Crystal record: Ba2PbNb3O9 (P4/mmm)

Ba2PbNb3O9 was built from Ba2SrTi3O9 (P4/mmm; itself made from BaTiO3 by substitution) by replacing Sr by Pb, then replacing Ti by Nb.

Method
PBEsol: plane-wave DFT, gave the structure
SevenNet-0: machine-learned potential, relaxed for itself

Computing times, on virtual CPUs of a shared Intel Xeon (Granite Rapids) server
Method | k-points | One run
PBEsol | 8×8×3 | 30 s on 1 CPU
SevenNet-0 | n/a | under 1 s on 1 CPU
One run is the wall time to compute the 15-atom cell from scratch, at fixed geometry with those k-points, plus any analysis of its bands, orbitals and charges, which differs between methods.

The density of states is a broadened average over interpolated bands, and can be 20% or more from the value at the Fermi level itself.

Structure
Tetragonal, P4/mmm (No. 123), with a = 4.056 Å, c = 12.223 Å
O 4i (0, 1/2, 0.3349), 2g (0, 0, 0.1676), 2f (0, 1/2, 0), 1b (0, 0, 1/2)
Nb 2g (0, 0, 0.3345), 1a (0, 0, 0)
Pb 1d (1/2, 1/2, 1/2)
Ba 2h (1/2, 1/2, 0.1675)

Stability
At 0 K, SevenNet-0 finds it unstable, with imaginary vibration at the zone centre (down to 30i cm⁻¹).

Properties
Property | Method and value
Formation energy (eV/atom) | PBEsol gives −2.657, SevenNet-0 gives −2.527
Volume per atom (Å³) | PBEsol gives 13.40, SevenNet-0 gives 14.17
Bulk modulus (GPa) | SevenNet-0 gives 164
Density of states within 0.4 eV of E_F (states/eV per atom) | PBEsol gives 0.27

It has no band gap in PBEsol, and the states at the Fermi level are mainly Nb d.